Relaxed structures: Pb3Sn2S3Te2

One point defect at a time was put into Pb3Sn2S3Te2: S vacancy (site 2 of 3); Sn vacancy (next to 4 S and 2 Te). The perfect cell has 30 atoms. Its lattice was held, and the atoms relaxed.

Pb3Sn2S3Te2 (Cm), relaxed in r2SCAN:
{"group": "Cm", "cell": {"a": 14.257, "b": 4.33, "c": 10.98, "beta": 119.32}, "sites": [["Pb", "2a", 0.0216, 0, 0.0196], ["Pb", "2a", 0.0945, 0.5, 0.406], ["Pb", "2a", 0.3012, 0.5, 0.2371], ["S", "2a", 0.0943, 0.5, 0.8694], ["S", "2a", 0.1967, 0, 0.2975], ["S", "2a", 0.4958, 0.5, 0.4787], ["Sn", "2a", 0.1867, 0, 0.8026], ["Sn", "2a", 0.416, 0, 0.6175], ["Te", "2a", 0.3039, 0.5, 0.6938], ["Te", "2a", 0.3894, 0, 0.0777]]}

Pb3Sn2S3Te2 (Cm), relaxed in PBEsol:
{"group": "Cm", "cell": {"a": 14.081, "b": 4.277, "c": 10.601, "beta": 119.31}, "sites": [["Pb", "2a", 0.0256, 0, 0.016], ["Pb", "2a", 0.097, 0.5, 0.4035], ["Pb", "2a", 0.3007, 0.5, 0.2285], ["S", "2a", 0.0934, 0.5, 0.8748], ["S", "2a", 0.1998, 0, 0.3091], ["S", "2a", 0.4943, 0.5, 0.4862], ["Sn", "2a", 0.1842, 0, 0.7963], ["Sn", "2a", 0.4125, 0, 0.6067], ["Te", "2a", 0.3033, 0.5, 0.6997], ["Te", "2a", 0.3892, 0, 0.0791]]}

A neutral S vacancy (site 2 of 3) in Pb3Sn2S3Te2 (Cm), 30-atom cell, relaxed in r2SCAN:
29
Lattice="-7.1283 -6.4954 0.0726 -7.1283 6.4954 0.0726 5.2783 0 -9.6276" pbc="T T T"
Pb -8.723 0 -8.932
Te -3.875 -4.232 -8.675
Te -3.805 0 -8.68
Te -3.875 4.232 -8.675
Pb -6.028 -2.087 -7.558
Pb -6.028 2.087 -7.558
Pb 1.147 0 -7.441
S -0.457 -2.134 -6.354
S -0.457 2.134 -6.354
Pb -2.685 -4.331 -5.751
Pb -2.685 4.331 -5.751
Pb -2.549 0 -5.613
S 2.677 0 -5.202
S -4.312 -2.233 -4.781
S -4.312 2.233 -4.781
Sn -6.394 -4.306 -3.942
Sn -6.299 0 -3.888
Sn -6.394 4.306 -3.942
Te -8.186 -2.13 -2.818
Te -8.186 2.13 -2.818
Te -1.203 0 -2.722
Sn -3.406 -2.087 -2.168
Sn -3.406 2.087 -2.168
Sn -10.813 0 -1.553
S -5.046 0 -1.572
S -5.15 -4.498 -0.64
S -5.15 4.498 -0.64
Pb -6.989 -2.26 0.019
Pb -6.989 2.26 0.019

A neutral S vacancy (site 2 of 3) in Pb3Sn2S3Te2 (Cm), 30-atom cell, relaxed in PBEsol:
29
Lattice="-7.0407 -6.4155 0.0266 -7.0407 6.4155 0.0266 5.155 0 -9.2627" pbc="T T T"
Pb -1.608 -2.156 -9.148
Pb -1.608 2.156 -9.148
Pb -8.643 0 -8.92
Te -3.902 -4.208 -8.449
Te -3.835 0 -8.435
Te -3.902 4.208 -8.449
Pb -5.977 -2.069 -7.241
Pb 1.148 0 -7.203
Pb -5.977 2.069 -7.241
S -0.593 -2.122 -6.245
S -0.593 2.122 -6.245
Pb -2.641 -4.225 -5.521
Pb -2.575 0 -5.47
Pb -2.641 4.225 -5.521
S 2.573 0 -4.768
S -4.422 -2.193 -4.745
S -4.422 2.193 -4.745
Sn -6.295 -4.296 -3.725
Sn -6.195 0 -3.748
Sn -6.295 4.296 -3.725
Te -8.191 -2.083 -2.74
Te -8.191 2.083 -2.74
Te -1.191 0 -2.613
Sn -3.407 -2.185 -1.949
Sn -3.407 2.185 -1.949
Sn -10.499 0 -1.832
S -5.057 0 -1.282
S -5.068 -4.32 -0.968
S -5.068 4.32 -0.968

A neutral Sn vacancy (next to 4 S and 2 Te) in Pb3Sn2S3Te2 (Cm), 30-atom cell, relaxed in r2SCAN:
29
Lattice="-7.1283 -6.4954 0.0726 -7.1283 6.4954 0.0726 5.2783 0 -9.6276" pbc="T T T"
Pb -1.618 -2.078 -9.438
Pb -1.618 2.078 -9.438
Pb -8.779 0 -9.346
Te -3.919 -4.352 -8.75
Te -3.904 0 -8.817
Te -3.919 4.352 -8.75
Pb 1.213 0 -7.62
Pb -5.933 -2.21 -7.245
Pb -5.933 2.21 -7.245
S -7.707 0 -6.787
S -0.782 -2.159 -6.638
S -0.782 2.159 -6.638
Pb -2.498 -4.225 -5.774
Pb -2.498 4.225 -5.774
Pb -2.698 0 -5.654
S -4.475 -2.376 -4.936
S -4.475 2.376 -4.936
S -11.673 0 -4.305
Sn -6.16 -4.392 -3.675
Sn -6.16 4.392 -3.675
Te -1.303 0 -2.947
Te -8.46 -2.106 -2.752
Te -8.46 2.106 -2.752
Sn -3.267 -2.261 -1.966
Sn -3.267 2.261 -1.966
Sn -10.448 0 -1.935
S -4.985 -4.595 -1.285
S -4.985 4.595 -1.285
S -5.201 0 -0.443

A neutral Sn vacancy (next to 4 S and 2 Te) in Pb3Sn2S3Te2 (Cm), 30-atom cell, relaxed in PBEsol:
29
Lattice="-7.0407 -6.4155 0.0266 -7.0407 6.4155 0.0266 5.155 0 -9.2627" pbc="T T T"
Pb -1.594 -2.098 -9.224
Pb -1.594 2.098 -9.224
Pb -8.665 0 -9.116
Te -3.88 -4.263 -8.448
Te -3.881 0 -8.435
Te -3.88 4.263 -8.448
Pb 1.145 0 -7.394
Pb -5.873 -2.141 -7.077
Pb -5.873 2.141 -7.077
S -7.696 0 -6.501
S -0.713 -2.108 -6.257
S -0.713 2.108 -6.257
Pb -2.556 -4.298 -5.547
Pb -2.602 0 -5.522
Pb -2.556 4.298 -5.547
S -4.495 -2.375 -4.653
S -4.495 2.375 -4.653
S -11.519 0 -4.473
Sn -6.26 -4.286 -3.718
Sn -6.26 4.286 -3.718
Te -1.304 0 -2.756
Te -8.261 -2.149 -2.702
Te -8.261 2.149 -2.702
Sn -3.327 -2.22 -1.96
Sn -10.416 0 -1.955
Sn -3.327 2.22 -1.96
S -5.032 -4.348 -1.137
S -5.032 4.348 -1.137
S -5.057 0 -0.717
